Relaxed structures: Ti2CoSi

Biaxial strain was applied to Ti2CoSi in the (001) plane. Positive strain is tensile. The atoms and the rest of the lattice relaxed, so that the only stress is the imposed one.

Ti2CoSi (F-43m), -2% biaxial strain in the (001) plane, spin-polarized, relaxed in PBE (GPAW):
{"group": "I-4m2", "cell": {"a": 4.172, "c": 6.16}, "sites": [["Co", "2b", 0, 0, 0.5], ["Si", "2c", 0, 0.5, 0.25], ["Ti", "2a", 0, 0, 0], ["Ti", "2d", 0, 0.5, 0.75]]}

Ti2CoSi (F-43m), -1% biaxial strain in the (001) plane, spin-polarized, relaxed in PBE (GPAW):
{"group": "I-4m2", "cell": {"a": 4.215, "c": 6.086}, "sites": [["Co", "2b", 0, 0, 0.5], ["Si", "2c", 0, 0.5, 0.25], ["Ti", "2a", 0, 0, 0], ["Ti", "2d", 0, 0.5, 0.75]]}

Ti2CoSi (F-43m), +1% biaxial strain in the (001) plane, spin-polarized, relaxed in PBE (GPAW):
{"group": "I-4m2", "cell": {"a": 4.3, "c": 5.963}, "sites": [["Co", "2b", 0, 0, 0.5], ["Si", "2c", 0, 0.5, 0.25], ["Ti", "2a", 0, 0, 0], ["Ti", "2d", 0, 0.5, 0.75]]}

Ti2CoSi (F-43m), +2% biaxial strain in the (001) plane, spin-polarized, relaxed in PBE (GPAW):
{"group": "I-4m2", "cell": {"a": 4.343, "c": 5.909}, "sites": [["Co", "2b", 0, 0, 0.5], ["Si", "2c", 0, 0.5, 0.25], ["Ti", "2a", 0, 0, 0], ["Ti", "2d", 0, 0.5, 0.75]]}

Ti2CoSi (F-43m), +2% biaxial strain in the (001) plane, other dimensions held, spin-polarized, relaxed in PBE (GPAW):
{"group": "I-4m2", "cell": {"a": 4.343, "c": 6.021}, "sites": [["Co", "2b", 0, 0, 0.5], ["Si", "2c", 0, 0.5, 0.25], ["Ti", "2a", 0, 0, 0], ["Ti", "2d", 0, 0.5, 0.75]]}
